Relaxed structures: CoNi4Cu5

Hydrostatic pressure was applied to CoNi4Cu5. The atoms and the lattice relaxed at each pressure.

CoNi4Cu5 (P-6m2), at 5 GPa, spin-polarized, relaxed in PBEsol (VASP):
{"group": "P-6m2", "cell": {"a": 2.446, "c": 20.374}, "sites": [["Co", "1f", "2/3", "1/3", 0.5], ["Cu", "1a", 0, 0, 0], ["Cu", "2g", 0, 0, 0.1995], ["Cu", "2g", 0, 0, 0.399], ["Ni", "2i", "2/3", "1/3", 0.0998], ["Ni", "2i", "2/3", "1/3", 0.2992]]}

CoNi4Cu5 (P-6m2), at 10 GPa, spin-polarized, relaxed in PBEsol (VASP):
{"group": "P-6m2", "cell": {"a": 2.429, "c": 20.22}, "sites": [["Co", "1f", "2/3", "1/3", 0.5], ["Cu", "1a", 0, 0, 0], ["Cu", "2g", 0, 0, 0.1995], ["Cu", "2g", 0, 0, 0.3991], ["Ni", "2i", "2/3", "1/3", 0.0998], ["Ni", "2i", "2/3", "1/3", 0.2993]]}

CoNi4Cu5 (P-6m2), at 20 GPa, spin-polarized, relaxed in PBEsol (VASP):
{"group": "P-6m2", "cell": {"a": 2.4, "c": 19.957}, "sites": [["Co", "1f", "2/3", "1/3", 0.5], ["Cu", "1a", 0, 0, 0], ["Cu", "2g", 0, 0, 0.1995], ["Cu", "2g", 0, 0, 0.3992], ["Ni", "2i", "2/3", "1/3", 0.0998], ["Ni", "2i", "2/3", "1/3", 0.2993]]}
